Relaxed structures: ZnB2CSi

Hydrostatic pressure was applied to ZnB2CSi. The atoms and the lattice relaxed at each pressure.

ZnB2CSi (Pmn21), at 1.5 GPa, relaxed in PBEsol (GPAW):
{"group": "Pmn2_1", "cell": {"a": 2.788, "b": 10.481, "c": 4.119}, "sites": [["B", "2a", 0, 0.0221, 0.6104], ["B", "2a", 0, 0.5991, 0.5997], ["C", "2a", 0, 0.9507, 0.9481], ["Si", "2a", 0, 0.5471, 0.1082], ["Zn", "2a", 0, 0.7848, 0.7335]]}

ZnB2CSi (Pmn21), at 3 GPa, relaxed in PBEsol (GPAW):
{"group": "Pmn2_1", "cell": {"a": 2.855, "b": 10.495, "c": 3.899}, "sites": [["B", "2a", 0, 0.0269, 0.6513], ["B", "2a", 0, 0.6025, 0.5717], ["C", "2a", 0, 0.9427, 0.9881], ["Si", "2a", 0, 0.5389, 0.0766], ["Zn", "2a", 0, 0.7872, 0.7123]]}

ZnB2CSi (Pmn21), at 4.5 GPa, relaxed in PBEsol (GPAW):
{"group": "Pmn2_1", "cell": {"a": 2.845, "b": 10.324, "c": 3.873}, "sites": [["B", "2a", 0, 0.029, 0.6772], ["B", "2a", 0, 0.604, 0.5507], ["C", "2a", 0, 0.9408, 0.0121], ["Si", "2a", 0, 0.5398, 0.0559], ["Zn", "2a", 0, 0.7899, 0.704]]}

ZnB2CSi (Pmn21), at 6 GPa, relaxed in PBEsol (GPAW):
{"group": "Pmn2_1", "cell": {"a": 2.836, "b": 10.187, "c": 3.849}, "sites": [["B", "2a", 0, 0.0309, 0.6976], ["B", "2a", 0, 0.6054, 0.5347], ["C", "2a", 0, 0.9392, 0.0307], ["Si", "2a", 0, 0.5406, 0.04], ["Zn", "2a", 0, 0.7924, 0.6971]]}
